Relaxed structures: In2AlNAs2

Films of In2AlNAs2 with (100) faces were cut to different thicknesses. Each has the bulk's composition, and bare surfaces. Indices refer to the conventional cell of the ordered crystal (Imm2). The in-plane lattice was held at the bulk's, and all atoms relaxed.

The (100) surface of In2AlNAs2 (Imm2), 3.8 Å film, relaxed in PBE:
12
Lattice="16.6563 0 0 0 4.0935 0 0 0 14.9246" pbc="T T F"
As 14.631 2.047 5.485
As 8.149 2.047 5.649
Al 9.446 0 6.05
In 12.078 2.047 6.084
N 11.236 0 6.196
In 15.248 0 6.981
In 6.92 2.047 7.944
N 2.908 2.047 8.729
In 3.75 0 8.841
Al 1.118 2.047 8.875
As 16.477 0 9.275
As 6.303 0 9.439

The (100) surface of In2AlNAs2 (Imm2), 5.8 Å film, relaxed in PBE:
18
Lattice="16.6563 0 0 0 4.0935 0 0 0 16.8492" pbc="T T F"
As 13.475 2.047 5.976
As 8.905 2.047 6.088
In 14.942 0 6.653
In 3.56 0 6.756
N 2.683 2.047 6.784
Al 9.978 0 6.938
As 0.294 0 8.425
As 5.74 0 8.425
N 11.11 0 8.425
Al 1.771 2.047 8.425
In 7.467 2.047 8.425
In 12.275 2.047 8.425
Al 9.978 0 9.911
In 3.56 0 10.093
N 2.683 2.047 10.065
In 14.942 0 10.196
As 8.905 2.047 10.762
As 13.475 2.047 10.873

The (100) surface of In2AlNAs2 (Imm2), 7.7 Å film, relaxed in PBE:
24
Lattice="16.6563 0 0 0 4.0935 0 0 0 18.7737" pbc="T T F"
As 9.228 2.047 6.144
As 13.368 2.047 6.192
In 3.298 0 6.57
N 2.542 2.047 6.697
In 14.85 0 6.868
Al 10.06 0 7.271
As 5.596 0 7.937
In 7.266 2.047 7.952
As 0.286 0 8.43
Al 1.73 2.047 8.367
In 12.294 2.047 8.652
N 11.092 0 8.809
N 2.764 2.047 9.965
In 3.966 0 10.122
As 8.614 2.047 10.344
Al 10.058 0 10.407
In 15.595 0 10.822
As 13.924 2.047 10.836
Al 1.732 2.047 11.503
In 6.522 2.047 11.906
N 10.871 0 12.077
In 11.626 2.047 12.203
As 0.9 0 12.63
As 5.04 0 12.582
